Relaxed structures: MnCoP6

One point defect at a time was put into MnCoP6: Co-on-Mn antisite; P-on-Co antisite; P interstitial. The perfect cell has 32 atoms. Its lattice was held, and the atoms relaxed.

MnCoP6 (C2/m), spin-polarized, relaxed in r2SCAN:
{"group": "C2/m", "cell": {"a": 10.993, "b": 7.777, "c": 7.842, "beta": 134.33}, "sites": [["Co", "4f", 0.25, 0.25, 0.5], ["Mn", "4e", 0.25, 0.25, 0], ["P", "4i", 0.1394, 0.5, 0.7824], ["P", "4i", 0.1448, 0.5, 0.4919], ["P", "8j", 0.0066, 0.15, 0.1492], ["P", "8j", 0.1476, 0.143, 0.6409]]}

MnCoP6 (C2/m), spin-polarized, relaxed in PBEsol:
{"group": "C2/m", "cell": {"a": 10.889, "b": 7.691, "c": 7.766, "beta": 134.47}, "sites": [["Co", "4f", 0.25, 0.25, 0.5], ["Mn", "4e", 0.25, 0.25, 0], ["P", "4i", 0.1428, 0, 0.7858], ["P", "4i", 0.1537, 0, 0.5071], ["P", "8j", 0.0043, 0.3542, 0.3559], ["P", "8j", 0.1455, 0.1504, 0.15]]}

A neutral Co-on-Mn antisite in MnCoP6 (C2/m), 32-atom cell, spin-polarized, relaxed in r2SCAN:
32
Lattice="0 7.7775 0 -5.5034 0 5.6187 5.4896 0 5.6003" pbc="T T T"
P 0.785 1.203 0.81
P 0.752 6.637 0.837
P -1.909 4.992 2.032
P -1.917 2.766 2.051
P 1.113 3.882 2.738
Co -0.003 1.944 2.805
Co -0.003 5.833 2.805
P -1.12 0.007 2.871
P 1.91 1.122 3.559
P 1.902 6.674 3.578
P -3.596 2.75 3.675
P 2.764 3.886 4.373
P -2.726 0.038 4.45
P -0.792 2.686 4.799
P -0.759 5.029 4.772
Co -2.755 1.944 5.614
Mn 2.741 1.944 5.605
Mn -2.755 5.833 5.614
Mn 2.741 5.833 5.605
P 0.739 5.047 6.447
P 0.736 2.718 6.455
P 2.719 0.003 6.836
P -2.784 3.851 6.778
P -1.914 1.139 7.553
P -1.916 6.666 7.602
P 1.109 0.005 8.39
Co -0.01 1.944 8.414
P -1.13 3.884 8.438
Co -0.01 5.833 8.414
P 1.895 5 9.227
P -0.756 1.17 10.373
P -0.759 6.619 10.382

A neutral Co-on-Mn antisite in MnCoP6 (C2/m), 32-atom cell, spin-polarized, relaxed in PBEsol:
32
Lattice="0 7.6907 0 -5.4415 0 5.5413 5.4472 0 5.5422" pbc="T T T"
P 0.795 1.183 0.818
P 0.778 6.551 0.829
P -1.903 2.717 1.994
P -1.897 4.96 1.982
P 1.086 3.842 2.712
P -1.083 0.003 2.83
Co 0.001 1.923 2.771
Co 0.001 5.768 2.771
P 1.906 1.128 3.547
P -3.552 2.706 3.625
P 1.9 6.576 3.56
P 2.72 3.849 4.336
P -2.703 0.019 4.414
P -0.792 2.662 4.723
P -0.775 4.985 4.713
Co -2.719 1.923 5.542
Mn 2.725 1.923 5.542
Mn -2.719 5.768 5.542
Mn 2.725 5.768 5.542
P 0.762 2.68 6.373
P 0.77 4.994 6.371
P -2.736 3.826 6.669
P 2.73 7.687 6.748
P -1.887 1.139 7.459
P -1.886 6.568 7.485
P 1.106 0.004 8.302
Co 0.004 1.923 8.313
P -1.097 3.842 8.323
Co 0.004 5.768 8.313
P 1.895 4.968 9.14
P -0.753 1.166 10.252
P -0.761 6.542 10.255

A neutral P-on-Co antisite in MnCoP6 (C2/m), 32-atom cell, spin-polarized, relaxed in r2SCAN:
32
Lattice="0 7.7775 0 -5.5034 0 5.6187 5.4896 0 5.6003" pbc="T T T"
P 0.741 6.608 0.817
P -1.923 4.996 2.011
P -0.003 1.944 2.805
P 1.2 4.003 2.765
Co -0.003 5.833 2.805
P -1.207 7.663 2.844
P 1.916 6.67 3.599
P 2.045 1.084 3.673
P -2.748 0.006 4.413
P 2.796 3.88 4.402
P -0.748 5.058 4.792
P -0.825 2.753 4.924
Mn -2.755 1.944 5.614
Mn 2.741 1.944 5.605
Mn -2.755 5.833 5.614
Mn 2.741 5.833 5.605
P -4.686 1.136 6.304
P 0.756 5.057 6.447
P 0.776 2.711 6.458
P 2.687 0.009 6.808
P -2.762 3.883 6.815
P 3.438 2.805 7.537
P -1.892 1.12 7.58
P -1.904 6.669 7.615
P 1.088 0.009 8.376
Co -0.01 1.944 8.414
Co -0.01 5.833 8.414
P -1.108 3.88 8.453
P 1.871 2.769 9.248
P 1.883 4.997 9.213
P -0.797 1.178 10.371
P -0.777 6.609 10.381

A neutral P-on-Co antisite in MnCoP6 (C2/m), 32-atom cell, spin-polarized, relaxed in PBEsol:
32
Lattice="0 7.6907 0 -5.4415 0 5.5413 5.4472 0 5.5422" pbc="T T T"
P 0.766 6.513 0.811
P -1.908 4.981 1.951
P 1.186 3.966 2.743
P 0.001 1.923 2.771
Co 0.001 5.768 2.771
P -1.184 7.57 2.799
P 2.036 1.079 3.647
P 1.911 6.555 3.591
P 2.766 3.833 4.393
P -2.728 7.684 4.381
P -0.763 5.023 4.731
P -0.822 2.728 4.857
Mn -2.719 1.923 5.542
Mn 2.725 1.923 5.542
Mn -2.719 5.768 5.542
Mn 2.725 5.768 5.542
P -4.617 1.117 6.226
P 0.795 2.675 6.386
P 0.789 5.009 6.369
P 2.684 0.012 6.691
P -2.711 3.852 6.702
P 3.414 2.767 7.437
P -1.872 1.117 7.477
P -1.885 6.56 7.499
P 1.084 0.006 8.279
Co 0.004 1.923 8.313
P -1.075 3.84 8.346
Co 0.004 5.768 8.313
P 1.88 2.728 9.148
P 1.894 4.976 9.126
P -0.786 1.171 10.24
P -0.78 6.527 10.256

A neutral P interstitial in MnCoP6 (C2/m), 32-atom cell, spin-polarized, relaxed in r2SCAN:
33
Lattice="0 7.7775 0 -5.5034 0 5.6187 5.4896 0 5.6003" pbc="T T T"
P 0.711 1.223 0.892
P 0.711 6.668 0.892
P 1.088 3.945 2.829
Co -0.017 2.014 2.853
Co -0.017 5.877 2.853
P -1.022 0.057 2.981
P 1.899 1.198 3.652
P 1.899 6.692 3.652
P -2.801 0.057 4.322
P 2.723 3.945 4.55
P 4.671 1.258 4.823
P -0.771 2.797 4.801
P -0.771 5.094 4.801
P 4.671 6.633 4.823
Mn -2.786 1.984 5.622
Mn -2.786 5.907 5.622
Mn 2.659 1.908 5.68
Mn 2.659 5.983 5.68
P 1.247 0.057 6.147
P 0.732 2.803 6.477
P 0.732 5.088 6.477
P 3.287 0.057 6.666
P -2.813 3.945 6.892
P 3.521 2.81 7.584
P 3.521 5.08 7.584
P -1.944 1.17 7.668
P -1.944 6.72 7.668
P 0.892 0.057 8.369
Co -0.079 2.028 8.475
P -1.187 3.945 8.544
Co -0.079 5.863 8.475
P 1.85 2.837 9.214
P 1.85 5.053 9.214

A neutral P interstitial in MnCoP6 (C2/m), 32-atom cell, spin-polarized, relaxed in PBEsol:
33
Lattice="0 7.6907 0 -5.4415 0 5.5413 5.4472 0 5.5422" pbc="T T T"
P 0.738 1.224 0.877
P 0.738 6.579 0.877
Co -0.012 1.996 2.816
P 1.085 3.901 2.8
Co -0.012 5.806 2.816
P -0.984 0.056 2.952
P 1.886 1.202 3.6
P 1.886 6.6 3.6
P -2.781 0.056 4.288
P 2.687 3.901 4.51
P 4.632 1.241 4.76
P -0.801 2.749 4.753
P -0.801 5.053 4.753
P 4.632 6.561 4.76
Mn -2.747 1.936 5.553
Mn 2.631 1.893 5.618
Mn -2.747 5.867 5.553
Mn 2.631 5.909 5.618
P 1.233 0.056 6.028
P 0.731 2.772 6.425
P 0.731 5.031 6.425
P 3.285 0.056 6.602
P -2.765 3.901 6.744
P -1.909 1.178 7.539
P 3.507 2.77 7.51
P 3.507 5.033 7.51
P -1.909 6.624 7.539
P 0.9 0.056 8.268
Co -0.06 2.009 8.374
P -1.162 3.901 8.42
Co -0.06 5.793 8.374
P 1.864 2.782 9.153
P 1.864 5.02 9.153
